Crystal record: Y3Ag4Al2 (C2/m)

Y3Ag4Al2 was built from Y3Zn4Al2 (C2/m) by replacing Zn by In, then replacing In by Ag.

Method
Structure relaxed by r2SCAN in our DFT code. Relaxed separately: the hybrid HSE06 (our DFT code), PBEsol (GPAW) and the machine-learned potential PET-OMat-S.

Computing times, on virtual CPUs of a shared AMD EPYC server
Method | k-points | One run
r2SCAN (our DFT code) | 7×7×4 | 77 s on 1 CPU
r2SCAN (VASP) | 7×7×4 | not given
PBEsol (GPAW) | 7×7×4 | not given
r2SCAN+SOC (our DFT code) | 7×7×4 | 83 s on 2 CPUs
HSE06 (our DFT code) | 7×7×4 | 62 s on 6 CPUs
PET-OMat-S | n/a | under 1 s on 1 CPU
One run is the wall time to compute the 9-atom cell from scratch, at fixed geometry with those k-points, plus any analysis of its bands, orbitals and charges, which differs between methods.

HSE06 tends to make a metal's bands too wide and its moments too large, so a GGA is often nearer to measurement. The density of states is a broadened average over interpolated bands, and can be 20% or more from the value at the Fermi level itself.

Structure
Monoclinic, C2/m (No. 12), with a = 10.798 Å, b = 4.595 Å, c = 8.724 Å, β = 115.1°
Al 4i (0.6415, 0, 0.311)
Ag 4i (0.0851, 0, 0.410), 4i (0.7166, 0, 0.064)
Y 2a (0, 0, 0), 4i (0.3503, 0, 0.317)

Properties
Formation energy (eV/atom): r2SCAN gives −0.390, HSE06 gives −0.394, PBEsol gives −0.399, PET-OMat-S gives −0.379
Volume per atom (Å³): r2SCAN gives 21.77, HSE06 gives 22.03, PBEsol gives 21.01, PET-OMat-S gives 21.97
Bulk modulus (GPa): PET-OMat-S gives 67
Density of states at E_F (states/eV per atom): r2SCAN gives 0.60, HSE06 gives 0.51, PBEsol gives 0.65
Highest phonon at Γ (cm⁻¹): HSE06 gives 284, PET-OMat-S gives 272

It has no band gap in r2SCAN. It has none in HSE06 either.

Stability
At 0 K, LDA in our DFT code finds no imaginary vibration at the zone centre, though PET-OMat-S finds a vibration that is very soft or unstable.